Computed properties of AgCu3Pd2Sn2 (R3m)

This crystal was derived from AgCu3Ni2Sn2 (R3m; itself made from Cu3Sn by substitution) by replacing Ni by Pd.

How was it computed?
PBEsol: plane-wave DFT (VASP), gave the structure
MACE-MPA-0: machine-learned potential, relaxed for itself

Computing times, on virtual CPUs of a shared server
Method | k-points | One run
PBEsol (VASP) | 10×10×10 | 2.4 min on 6 CPUs
MACE-MPA-0 | n/a | under 1 s on 1 CPU
One run is the wall time to compute the 8-atom cell from scratch, at fixed geometry with those k-points, plus any analysis of its bands, orbitals and charges, which differs between methods.

A machine-learned potential finds that this structure, once disturbed, distorts and gains at least 51 meV per atom. The density of states is a broadened average over interpolated bands, and can be 20% or more from the value at the Fermi level itself.

Where are the atoms?
The crystal is trigonal (R3m). Its primitive cell in POSCAR format:
AgCu3Pd2Sn2
1.0
4.4102 0 0
-2.2051 -3.8193 0
0 2.5462 -7.2449
Pd Cu Ag Sn
2 3 1 2
Direct
0.2402 0.4804 0.7206
0.3764 0.7529 0.1293
0.8754 0.7508 0.6262
0.7577 0.5153 0.273
0.1208 0.2416 0.3625
0.628 0.2559 0.8839
0.0022 0.0044 0.0066
0.4993 0.9986 0.4979

What does the calculation predict?
Property | PBEsol | MACE-MPA-0
Formation energy (eV/atom) | −0.156 | −0.131
Volume per atom (Å³) | 15.25 | 16.04
Density of states at E_F (states/eV per atom) | 0.33 | n/a

It has no band gap in PBEsol.

What is known of its stability?
At 0 K, MACE-MPA-0 finds almost no stiffness against one strain.